HfCo4Al8 (I4/mmm)

The starting structure is that of HfFe4Al8 (I4/mmm), with Fe replaced by Co.

VASP relaxed the atoms and the lattice in PBE, with PBE PAW potentials (Al, Co, Hf_pv), a 520 eV cutoff, Gaussian smearing of 0.1 eV and 6×6×6 k-points along the computed cell's own vectors. The spins are collinear and spin–orbit coupling is left out, so no moment has an orbital part. An atom's moment is the part within a sphere round it, so the atoms' moments needn't add up to the cell's.

Computing times, on virtual CPUs of a shared Intel Xeon server
Method | k-points | Work | Runs | Total CPU time
PBE (VASP) | 6×6×6 | 1 cell of 13 atoms, relaxed | 6 | 3.7 h
A total includes any relaxation, mostly from another method's geometry, and further runs for band edges, spin states, other properties or references, whose cells and meshes can differ.

The PBE formation energy is against the pure elements, each relaxed by the same method, and has no fitted corrections. In a test on known compounds, such values lay typically 0.05 eV per atom from measured enthalpies, and over 0.18 in one case of ten. It doesn't show whether the crystal is stable against other compounds.

Property | Method and value
Net spin moment of the 13-atom cell | PBE gives 0.00 μB
Formation energy | PBE gives −0.492 eV/atom
Volume | PBE gives 13.78 Å³ per atom

In PBE the state given has no atom with a moment of 0.1 μB or more, and no gap or one of under 0.1 eV. Its spins started with sizes of 2.5 μB on Co. The crystal was first relaxed from a start with parallel spins, and two other patterns of signs were then tried at that geometry. Both ended with much the same moments as the first. An order that wasn't tried may lie lower. The relaxation kept the symmetry of the atoms and their starting spins. Any distortions of under 0.02 Å were then averaged out.

The crystal is tetragonal, I4/mmm (No. 139), with a = 8.414 Å, c = 5.062 Å. These and the sites are of the conventional cell, and the computed one has 13 atoms.

Element | Site | Position | Spin moment in PBE (μB)
Al | 8i | 0, 0.3364, 0 | 0.00
Al | 8j | 0, 0.2199, 1/2 | 0.00
Co | 8f | 1/4, 1/4, 1/4 | 0.00
Hf | 2a | 0, 0, 0 | 0.00